Relaxed structures: TaMo2

In TaMo2, every Ta atom was replaced by Nb or W. Each began in the structure of TaMo2, and the atoms and the lattice relaxed within its symmetry.

TaMo2 (P4/mmm), relaxed in LDA (GPAW):
{"group": "P4/mmm", "cell": {"a": 3.148, "c": 9.464}, "sites": [["Mo", "1a", 0, 0, 0], ["Mo", "1d", 0.5, 0.5, 0.5], ["Mo", "2h", 0.5, 0.5, 0.1617], ["Ta", "2g", 0, 0, 0.3323]]}

TaMo2 (P4/mmm), relaxed in MS2 (VASP):
{"group": "P4/mmm", "cell": {"a": 3.182, "c": 9.565}, "sites": [["Mo", "1a", 0, 0, 0], ["Mo", "1d", 0.5, 0.5, 0.5], ["Mo", "2h", 0.5, 0.5, 0.1618], ["Ta", "2g", 0, 0, 0.3327]]}

TaMo2 (P4/mmm), relaxed in rMS-RPBEl (VASP):
{"group": "P4/mmm", "cell": {"a": 3.187, "c": 9.581}, "sites": [["Mo", "1a", 0, 0, 0], ["Mo", "1d", 0.5, 0.5, 0.5], ["Mo", "2h", 0.5, 0.5, 0.1616], ["Ta", "2g", 0, 0, 0.3325]]}

NbMo2 (P4/mmm), relaxed in PBEsol (our DFT code):
{"group": "P4/mmm", "cell": {"a": 3.17, "c": 9.538}, "sites": [["Mo", "1a", 0, 0, 0], ["Mo", "1d", 0.5, 0.5, 0.5], ["Mo", "2h", 0.5, 0.5, 0.1618], ["Nb", "2g", 0, 0, 0.3321]]}

NbMo2 (P4/mmm), relaxed in LDA (GPAW):
{"group": "P4/mmm", "cell": {"a": 3.145, "c": 9.463}, "sites": [["Mo", "1a", 0, 0, 0], ["Mo", "1d", 0.5, 0.5, 0.5], ["Mo", "2h", 0.5, 0.5, 0.162], ["Nb", "2g", 0, 0, 0.3321]]}

NbMo2 (P4/mmm), relaxed in MS2 (VASP):
{"group": "P4/mmm", "cell": {"a": 3.186, "c": 9.585}, "sites": [["Mo", "1a", 0, 0, 0], ["Mo", "1d", 0.5, 0.5, 0.5], ["Mo", "2h", 0.5, 0.5, 0.1617], ["Nb", "2g", 0, 0, 0.3322]]}

NbMo2 (P4/mmm), relaxed in rMS-RPBEl (VASP):
{"group": "P4/mmm", "cell": {"a": 3.189, "c": 9.595}, "sites": [["Mo", "1a", 0, 0, 0], ["Mo", "1d", 0.5, 0.5, 0.5], ["Mo", "2h", 0.5, 0.5, 0.1616], ["Nb", "2g", 0, 0, 0.3321]]}

WMo2 (P4/mmm), relaxed in r2SCAN (our DFT code):
{"group": "P4/mmm", "cell": {"a": 3.156, "c": 9.47}, "sites": [["Mo", "1a", 0, 0, 0], ["Mo", "1d", 0.5, 0.5, 0.5], ["Mo", "2h", 0.5, 0.5, 0.1663], ["W", "2g", 0, 0, 0.333]]}

WMo2 (P4/mmm), relaxed in PBEsol (our DFT code):
{"group": "P4/mmm", "cell": {"a": 3.138, "c": 9.415}, "sites": [["Mo", "1a", 0, 0, 0], ["Mo", "1d", 0.5, 0.5, 0.5], ["Mo", "2h", 0.5, 0.5, 0.1661], ["W", "2g", 0, 0, 0.3328]]}

WMo2 (P4/mmm), relaxed in LDA (GPAW):
{"group": "P4/mmm", "cell": {"a": 3.115, "c": 9.346}, "sites": [["Mo", "1a", 0, 0, 0], ["Mo", "1d", 0.5, 0.5, 0.5], ["Mo", "2h", 0.5, 0.5, 0.1662], ["W", "2g", 0, 0, 0.3328]]}

WMo2 (P4/mmm), relaxed in MS2 (VASP):
{"group": "P4/mmm", "cell": {"a": 3.149, "c": 9.449}, "sites": [["Mo", "1a", 0, 0, 0], ["Mo", "1d", 0.5, 0.5, 0.5], ["Mo", "2h", 0.5, 0.5, 0.1663], ["W", "2g", 0, 0, 0.3332]]}

WMo2 (P4/mmm), relaxed in rMS-RPBEl (VASP):
{"group": "P4/mmm", "cell": {"a": 3.152, "c": 9.461}, "sites": [["Mo", "1a", 0, 0, 0], ["Mo", "1d", 0.5, 0.5, 0.5], ["Mo", "2h", 0.5, 0.5, 0.1663], ["W", "2g", 0, 0, 0.333]]}

WMo2 (P4/mmm), held on the lattice of TaMo2, relaxed in r2SCAN (our DFT code):
{"group": "P4/mmm", "cell": {"a": 3.193, "c": 9.595}, "sites": [["Mo", "1a", 0, 0, 0], ["Mo", "1d", 0.5, 0.5, 0.5], ["Mo", "2h", 0.5, 0.5, 0.1665], ["W", "2g", 0, 0, 0.3331]]}

WMo2 (P4/mmm), held on the lattice of TaMo2, relaxed in PBEsol (our DFT code):
{"group": "P4/mmm", "cell": {"a": 3.172, "c": 9.53}, "sites": [["Mo", "1a", 0, 0, 0], ["Mo", "1d", 0.5, 0.5, 0.5], ["Mo", "2h", 0.5, 0.5, 0.1663], ["W", "2g", 0, 0, 0.3329]]}

WMo2 (P4/mmm), held on the lattice of TaMo2, relaxed in LDA (GPAW):
{"group": "P4/mmm", "cell": {"a": 3.148, "c": 9.464}, "sites": [["Mo", "1a", 0, 0, 0], ["Mo", "1d", 0.5, 0.5, 0.5], ["Mo", "2h", 0.5, 0.5, 0.1665], ["W", "2g", 0, 0, 0.3328]]}

WMo2 (P4/mmm), held on the lattice of TaMo2, relaxed in MS2 (VASP):
{"group": "P4/mmm", "cell": {"a": 3.183, "c": 9.564}, "sites": [["Mo", "1a", 0, 0, 0], ["Mo", "1d", 0.5, 0.5, 0.5], ["Mo", "2h", 0.5, 0.5, 0.1665], ["W", "2g", 0, 0, 0.3332]]}

WMo2 (P4/mmm), held on the lattice of TaMo2, relaxed in rMS-RPBEl (VASP):
{"group": "P4/mmm", "cell": {"a": 3.188, "c": 9.581}, "sites": [["Mo", "1a", 0, 0, 0], ["Mo", "1d", 0.5, 0.5, 0.5], ["Mo", "2h", 0.5, 0.5, 0.1666], ["W", "2g", 0, 0, 0.3331]]}
